Relaxed structures: NiSi2

In NiSi2, one Si atom in 32 was replaced by Co or Cu. All runs used one cell of 48 atoms, in which the atoms and the lattice relaxed.

NiSi2 (Fm-3m), relaxed in r2SCAN (our DFT code):
{"group": "Fm-3m", "cell": {"a": 5.38}, "sites": [["Ni", "4a", 0, 0, 0], ["Si", "8c", 0.25, 0.25, 0.25]]}

NiSi2 (Fm-3m), relaxed in BEEF-vdW (VASP):
{"group": "Fm-3m", "cell": {"a": 5.444}, "sites": [["Ni", "4a", 0, 0, 0], ["Si", "8c", 0.25, 0.25, 0.25]]}

NiSi2 (Fm-3m), relaxed in HSE06 (our DFT code):
{"group": "Fm-3m", "cell": {"a": 5.372}, "sites": [["Ni", "4a", 0, 0, 0], ["Si", "8c", 0.25, 0.25, 0.25]]}

Cu substituting for Si in NiSi2 (Fm-3m), 1 in 32, relaxed in r2SCAN (our DFT code):
{"group": "I-43m", "cell": {"a": 10.747}, "sites": [["Cu", "2a", 0, 0, 0], ["Ni", "8c", 0.132, 0.132, 0.132], ["Ni", "24g", 0.1236, 0.1236, 0.6253], ["Si", "6b", 0, 0, 0.5], ["Si", "8c", 0.2467, 0.2467, 0.7533], ["Si", "12d", 0, 0.25, 0.5], ["Si", "12e", 0, 0, 0.2422], ["Si", "24g", 0.0005, 0.2506, 0.2506]]}

Cu substituting for Si in NiSi2 (Fm-3m), 1 in 32, relaxed in PBEsol (our DFT code):
{"group": "I-43m", "cell": {"a": 10.762}, "sites": [["Cu", "2a", 0, 0, 0], ["Ni", "8c", 0.1319, 0.1319, 0.1319], ["Ni", "24g", 0.1234, 0.1234, 0.6256], ["Si", "6b", 0, 0, 0.5], ["Si", "8c", 0.2467, 0.2467, 0.7533], ["Si", "12d", 0, 0.25, 0.5], ["Si", "12e", 0, 0, 0.2414], ["Si", "24g", 0.0008, 0.2507, 0.2507]]}

Cu substituting for Si in NiSi2 (Fm-3m), 1 in 32, relaxed in BEEF-vdW (VASP):
{"group": "I-43m", "cell": {"a": 10.887}, "sites": [["Cu", "2a", 0, 0, 0], ["Ni", "8c", 0.132, 0.132, 0.132], ["Ni", "24g", 0.1235, 0.1235, 0.6253], ["Si", "6b", 0, 0, 0.5], ["Si", "8c", 0.2466, 0.2466, 0.7534], ["Si", "12d", 0, 0.25, 0.5], ["Si", "12e", 0, 0, 0.2423], ["Si", "24g", 0.0005, 0.2507, 0.2507]]}

Cu substituting for Si in NiSi2 (Fm-3m), 1 in 32, relaxed in HSE06 (our DFT code):
{"group": "I-43m", "cell": {"a": 10.73}, "sites": [["Cu", "2a", 0, 0, 0], ["Ni", "8c", 0.1325, 0.1325, 0.1325], ["Ni", "24g", 0.1236, 0.1236, 0.6251], ["Si", "6b", 0, 0, 0.5], ["Si", "8c", 0.2463, 0.2463, 0.7537], ["Si", "12d", 0, 0.25, 0.5], ["Si", "12e", 0, 0, 0.2426], ["Si", "24g", 0.0003, 0.2506, 0.2506]]}
